Relaxed structures: SrTiO3

In SrTiO3, one Ti atom in 8 was replaced by V or Nb. All runs used one cell of 40 atoms, in which the atoms and the lattice relaxed.

V substituting for Ti in SrTiO3 (Pm-3m), 1 in 8, spin-polarized, relaxed in PBE (VASP):
{"group": "Pm-3m", "cell": {"a": 7.864}, "sites": [["O", "6e", 0, 0, 0.2457], ["O", "6f", 0.2499, 0.5, 0.5], ["O", "12h", 0, 0.2496, 0.5], ["Sr", "8g", 0.2497, 0.2497, 0.2497], ["Ti", "1b", 0.5, 0.5, 0.5], ["Ti", "3c", 0, 0.5, 0.5], ["Ti", "3d", 0, 0, 0.5], ["V", "1a", 0, 0, 0]]}

Nb substituting for Ti in SrTiO3 (Pm-3m), 1 in 8, spin-polarized, relaxed in PBE (VASP):
{"group": "Pm-3m", "cell": {"a": 7.915}, "sites": [["Nb", "1a", 0, 0, 0], ["O", "6e", 0, 0, 0.2506], ["O", "6f", 0.2504, 0.5, 0.5], ["O", "12h", 0, 0.2497, 0.5], ["Sr", "8g", 0.2542, 0.2542, 0.2542], ["Ti", "1b", 0.5, 0.5, 0.5], ["Ti", "3c", 0, 0.5, 0.5], ["Ti", "3d", 0, 0, 0.5]]}
